Relaxed structures: Ba2FeTaO6

The Fe and Ta atoms of Ba2FeTaO6 were arranged in different patterns on the sites that they share. All patterns used one cell of 20 atoms with 4 of these sites, and the atoms and the lattice relaxed.

Ba2FeTaO6 (P4/mmm), P4/mmm order with 33% unlike pairs, spin-polarized, relaxed in r2SCAN (VASP):
{"group": "P4/mmm", "cell": {"a": 4.027, "c": 8.314}, "sites": [["Ba", "2g", 0, 0, 0.227], ["Fe", "1c", 0.5, 0.5, 0], ["O", "2e", 0, 0.5, 0.5], ["O", "2f", 0, 0.5, 0], ["O", "2h", 0.5, 0.5, 0.2638], ["Ta", "1d", 0.5, 0.5, 0.5]]}

Ba2FeTaO6 (P4/mmm), P4/mmm order with 33% unlike pairs, spin-polarized, relaxed in PBEsol (GPAW):
{"group": "P4/mmm", "cell": {"a": 3.994, "c": 8.315}, "sites": [["Ba", "2g", 0, 0, 0.2275], ["Fe", "1c", 0.5, 0.5, 0], ["O", "2e", 0, 0.5, 0.5], ["O", "2f", 0, 0.5, 0], ["O", "2h", 0.5, 0.5, 0.2634], ["Ta", "1d", 0.5, 0.5, 0.5]]}

Ba2FeTaO6 (Fm-3m), P4/mmm order with 100% unlike pairs, spin-polarized, not the ground state, relaxed in r2SCAN (VASP):
{"group": "Fm-3m", "cell": {"a": 8.118}, "sites": [["Ba", "8c", 0.25, 0.25, 0.25], ["Fe", "4b", 0, 0, 0.5], ["O", "24e", 0, 0, 0.2466], ["Ta", "4a", 0, 0, 0]]}

Ba2FeTaO6 (Fm-3m), P4/mmm order with 100% unlike pairs, spin-polarized, not the ground state, relaxed in PBEsol (GPAW):
{"group": "Fm-3m", "cell": {"a": 8.101}, "sites": [["Ba", "8c", 0.25, 0.25, 0.25], ["Fe", "4b", 0, 0, 0.5], ["O", "24e", 0, 0, 0.2466], ["Ta", "4a", 0, 0, 0]]}

Ba2FeTaO6 (P4/mmm), P4/mmm order with 67% unlike pairs, spin-polarized, not the ground state, relaxed in r2SCAN (VASP):
{"group": "P4/mmm", "cell": {"a": 5.77, "c": 4.047}, "sites": [["Ba", "2e", 0, 0.5, 0.5], ["Fe", "1c", 0.5, 0.5, 0], ["O", "1b", 0, 0, 0.5], ["O", "1d", 0.5, 0.5, 0.5], ["O", "4j", 0.2426, 0.2426, 0], ["Ta", "1a", 0, 0, 0]]}

Ba2FeTaO6 (P4/mmm), P4/mmm order with 67% unlike pairs, spin-polarized, not the ground state, relaxed in PBEsol (GPAW):
{"group": "P4/mmm", "cell": {"a": 5.743, "c": 4.011}, "sites": [["Ba", "2e", 0, 0.5, 0.5], ["Fe", "1c", 0.5, 0.5, 0], ["O", "1b", 0, 0, 0.5], ["O", "1d", 0.5, 0.5, 0.5], ["O", "4j", 0.2437, 0.2437, 0], ["Ta", "1a", 0, 0, 0]]}
